Relaxed structures: Li2Mg

Films of Li2Mg with (100) faces were cut to different thicknesses. Each has the bulk's composition, and bare surfaces. Indices refer to the conventional cell of the ordered crystal (Cmcm). On the cubic axes of the simpler crystal in which Li and Mg aren't told apart, (100) is of the type {110}. The in-plane lattice was held at the bulk's, and all atoms relaxed.

Li2Mg (Cmcm), relaxed in BLYP (SIESTA):
{"group": "Cmcm", "cell": {"a": 4.911, "b": 10.224, "c": 4.943}, "sites": [["Li", "4c", 0, 0.247, 0.75], ["Li", "4c", 0, 0.411, 0.25], ["Mg", "4c", 0, 0.0872, 0.25]]}

The (100) surface of Li2Mg (Cmcm), 4.9 Å film, relaxed in PBE (our DFT code):
12
Lattice="10.2225 0 0 0 4.9197 0 0 0 15.4427" pbc="T T F"
Li 3.833 1.23 5.992
Li 8.945 1.23 5.992
Li 1.278 3.69 5.992
Li 6.389 3.69 5.992
Mg 1.278 1.23 7.721
Mg 6.389 1.23 7.721
Mg 3.834 3.69 7.721
Mg 8.945 3.69 7.721
Li 3.834 1.23 9.451
Li 8.945 1.23 9.451
Li 1.278 3.69 9.451
Li 6.389 3.69 9.451

The (100) surface of Li2Mg (Cmcm), 4.9 Å film, relaxed in r2SCAN (our DFT code):
12
Lattice="10.2442 0 0 0 4.9403 0 0 0 15.4427" pbc="T T F"
Li 3.842 1.235 5.981
Li 8.964 1.235 5.981
Li 1.281 3.705 5.981
Li 6.403 3.705 5.981
Mg 1.281 1.235 7.721
Mg 6.403 1.235 7.721
Mg 3.842 3.705 7.721
Mg 8.964 3.705 7.721
Li 3.842 1.235 9.462
Li 8.964 1.235 9.462
Li 1.281 3.705 9.462
Li 6.403 3.705 9.462

The (100) surface of Li2Mg (Cmcm), 4.9 Å film, relaxed in BLYP (SIESTA):
12
Lattice="10.2375 0 0 0 4.9396 0 0 0 15.4427" pbc="T T F"
Li 3.839 1.235 6.036
Li 8.958 1.235 6.036
Li 1.28 3.705 6.036
Li 6.398 3.705 6.036
Mg 1.28 1.235 7.721
Mg 6.398 1.235 7.721
Mg 3.839 3.705 7.721
Mg 8.958 3.705 7.721
Li 3.839 1.235 9.407
Li 8.958 1.235 9.407
Li 1.28 3.705 9.407
Li 6.398 3.705 9.407

The (100) surface of Li2Mg (Cmcm), 7.3 Å film, relaxed in PBE (our DFT code):
18
Lattice="10.2225 0 0 0 4.9197 0 0 0 17.8854" pbc="T T F"
Li 2.589 1.23 6.459
Li 7.633 3.69 6.459
Li 9.309 1.23 6.661
Li 0.914 3.69 6.661
Mg 6.007 1.23 6.762
Mg 4.215 3.69 6.762
Mg 0.894 1.23 8.943
Li 4.053 1.23 8.943
Li 7.815 1.23 8.943
Li 2.408 3.69 8.943
Li 6.17 3.69 8.943
Mg 9.328 3.69 8.943
Mg 6.007 1.23 11.123
Mg 4.215 3.69 11.123
Li 9.309 1.23 11.224
Li 0.914 3.69 11.224
Li 2.589 1.23 11.426
Li 7.633 3.69 11.426

The (100) surface of Li2Mg (Cmcm), 7.3 Å film, relaxed in r2SCAN (our DFT code):
18
Lattice="10.2442 0 0 0 4.9403 0 0 0 17.8854" pbc="T T F"
Li 2.619 1.235 6.421
Li 7.626 3.705 6.421
Li 9.327 1.235 6.649
Li 0.917 3.705 6.649
Mg 6.002 1.235 6.83
Mg 4.242 3.705 6.83
Mg 0.888 1.235 8.943
Li 4.014 1.235 8.943
Li 7.874 1.235 8.943
Li 2.37 3.705 8.943
Li 6.23 3.705 8.943
Mg 9.357 3.705 8.943
Mg 6.002 1.235 11.056
Mg 4.242 3.705 11.056
Li 9.327 1.235 11.236
Li 0.917 3.705 11.236
Li 2.619 1.235 11.464
Li 7.626 3.705 11.464

The (100) surface of Li2Mg (Cmcm), 7.3 Å film, relaxed in BLYP (SIESTA):
18
Lattice="10.2375 0 0 0 4.9396 0 0 0 17.8854" pbc="T T F"
Li 2.613 1.235 6.512
Li 7.624 3.705 6.512
Mg 6.008 1.235 6.666
Li 9.293 1.235 6.681
Li 0.944 3.705 6.681
Mg 4.23 3.705 6.666
Mg 0.893 1.235 8.943
Li 4.103 1.235 8.943
Li 7.769 1.235 8.943
Li 2.468 3.705 8.943
Li 6.135 3.705 8.943
Mg 9.344 3.705 8.943
Mg 6.008 1.235 11.22
Li 9.293 1.235 11.204
Li 0.944 3.705 11.204
Mg 4.23 3.705 11.22
Li 2.613 1.235 11.373
Li 7.624 3.705 11.373

The (100) surface of Li2Mg (Cmcm), 9.8 Å film, relaxed in PBE (our DFT code):
24
Lattice="10.2225 0 0 0 4.9197 0 0 0 20.3281" pbc="T T F"
Li 2.688 1.23 6.487
Li 7.534 3.69 6.487
Mg 5.97 1.23 6.641
Mg 4.253 3.69 6.641
Li 9.25 1.23 6.652
Li 0.973 3.69 6.652
Mg 0.926 1.23 8.896
Mg 9.297 3.69 8.896
Li 4.193 1.23 9.049
Li 7.67 1.23 8.954
Li 2.552 3.69 8.954
Li 6.03 3.69 9.049
Li 9.304 1.23 11.279
Li 0.918 3.69 11.279
Li 2.559 1.23 11.374
Mg 6.037 1.23 11.432
Mg 4.185 3.69 11.432
Li 7.664 3.69 11.374
Mg 0.858 1.23 13.687
Li 4.139 1.23 13.676
Li 6.084 3.69 13.676
Mg 9.364 3.69 13.687
Li 7.8 1.23 13.841
Li 2.423 3.69 13.841

The (100) surface of Li2Mg (Cmcm), 9.8 Å film, relaxed in r2SCAN (our DFT code):
24
Lattice="10.2442 0 0 0 4.9403 0 0 0 20.3281" pbc="T T F"
Li 2.718 1.235 6.459
Li 7.527 3.705 6.459
Mg 5.963 1.235 6.648
Li 9.257 1.235 6.638
Li 0.987 3.705 6.638
Mg 4.281 3.705 6.648
Mg 0.919 1.235 8.878
Li 7.688 1.235 8.949
Li 2.556 3.705 8.949
Mg 9.325 3.705 8.878
Li 4.199 1.235 9.053
Li 6.046 3.705 9.053
Li 9.321 1.235 11.275
Li 0.924 3.705 11.275
Li 2.566 1.235 11.379
Mg 6.041 1.235 11.45
Mg 4.203 3.705 11.45
Li 7.678 3.705 11.379
Mg 0.841 1.235 13.68
Li 4.135 1.235 13.69
Li 6.11 3.705 13.69
Mg 9.403 3.705 13.68
Li 7.84 1.235 13.869
Li 2.404 3.705 13.869

The (100) surface of Li2Mg (Cmcm), 9.8 Å film, relaxed in BLYP (SIESTA):
24
Lattice="10.2375 0 0 0 4.9396 0 0 0 20.3281" pbc="T T F"
Li 2.716 1.235 6.517
Li 7.522 3.705 6.517
Mg 5.979 1.235 6.59
Mg 4.259 3.705 6.59
Li 9.228 1.235 6.664
Li 1.009 3.705 6.664
Mg 0.92 1.235 8.866
Mg 9.317 3.705 8.866
Li 7.661 1.235 8.964
Li 2.576 3.705 8.964
Li 4.208 1.235 9.068
Li 6.029 3.705 9.068
Li 9.327 1.235 11.26
Li 0.911 3.705 11.26
Li 2.543 1.235 11.364
Li 7.695 3.705 11.364
Mg 6.039 1.235 11.462
Mg 4.198 3.705 11.462
Mg 0.86 1.235 13.738
Li 4.109 1.235 13.664
Li 6.128 3.705 13.664
Mg 9.378 3.705 13.738
Li 7.834 1.235 13.811
Li 2.403 3.705 13.811

The (100) surface of Li2Mg (Cmcm), 12.2 Å film, relaxed in PBE (our DFT code):
30
Lattice="10.2225 0 0 0 4.9197 0 0 0 22.7708" pbc="T T F"
Li 2.654 1.23 6.529
Li 7.569 3.69 6.529
Mg 5.992 1.23 6.697
Li 9.259 1.23 6.672
Li 0.964 3.69 6.672
Mg 4.231 3.69 6.697
Mg 0.895 1.23 8.937
Mg 9.328 3.69 8.937
Li 4.16 1.23 9.046
Li 7.734 1.23 8.998
Li 2.489 3.69 8.998
Li 6.063 3.69 9.046
Li 2.518 1.23 11.385
Mg 6.032 1.23 11.385
Li 9.356 1.23 11.385
Li 0.867 3.69 11.385
Mg 4.191 3.69 11.385
Li 7.704 3.69 11.385
Li 4.16 1.23 13.725
Li 6.063 3.69 13.725
Mg 0.895 1.23 13.833
Li 7.734 1.23 13.773
Li 2.489 3.69 13.773
Mg 9.328 3.69 13.833
Mg 5.992 1.23 16.074
Li 9.259 1.23 16.099
Li 0.964 3.69 16.099
Mg 4.231 3.69 16.074
Li 2.654 1.23 16.242
Li 7.569 3.69 16.242

The (100) surface of Li2Mg (Cmcm), 12.2 Å film, relaxed in r2SCAN (our DFT code):
30
Lattice="10.2442 0 0 0 4.9403 0 0 0 22.7708" pbc="T T F"
Li 2.686 1.235 6.498
Li 7.558 3.705 6.498
Mg 5.983 1.235 6.701
Li 9.265 1.235 6.654
Li 0.979 3.705 6.654
Mg 4.261 3.705 6.701
Mg 0.888 1.235 8.916
Mg 9.357 3.705 8.916
Li 4.16 1.235 9.043
Li 7.756 1.235 8.99
Li 2.489 3.705 8.99
Li 6.084 3.705 9.043
Li 2.521 1.235 11.385
Mg 6.032 1.235 11.385
Li 9.378 1.235 11.385
Li 0.866 3.705 11.385
Mg 4.212 3.705 11.385
Li 7.723 3.705 11.385
Li 4.16 1.235 13.728
Li 6.084 3.705 13.728
Li 7.756 1.235 13.781
Li 2.489 3.705 13.781
Mg 0.888 1.235 13.855
Mg 9.357 3.705 13.855
Mg 5.983 1.235 16.07
Li 9.265 1.235 16.116
Li 0.979 3.705 16.116
Mg 4.261 3.705 16.07
Li 2.686 1.235 16.272
Li 7.558 3.705 16.272

The (100) surface of Li2Mg (Cmcm), 12.2 Å film, relaxed in BLYP (SIESTA):
30
Lattice="10.2375 0 0 0 4.9396 0 0 0 22.7708" pbc="T T F"
Li 2.677 1.235 6.566
Mg 6 1.235 6.646
Mg 4.238 3.705 6.646
Li 7.56 3.705 6.566
Li 9.244 1.235 6.699
Li 0.993 3.705 6.699
Mg 0.891 1.235 8.929
Mg 9.346 3.705 8.929
Li 7.732 1.235 9
Li 2.506 3.705 9
Li 4.171 1.235 9.054
Li 6.067 3.705 9.054
Li 2.535 1.235 11.385
Mg 6.029 1.235 11.385
Li 9.356 1.235 11.385
Li 0.882 3.705 11.385
Mg 4.209 3.705 11.385
Li 7.702 3.705 11.385
Li 4.171 1.235 13.717
Li 6.067 3.705 13.717
Mg 0.891 1.235 13.842
Li 7.732 1.235 13.771
Li 2.506 3.705 13.771
Mg 9.346 3.705 13.842
Mg 6 1.235 16.124
Li 9.244 1.235 16.071
Li 0.993 3.705 16.071
Mg 4.238 3.705 16.124
Li 2.677 1.235 16.204
Li 7.56 3.705 16.204
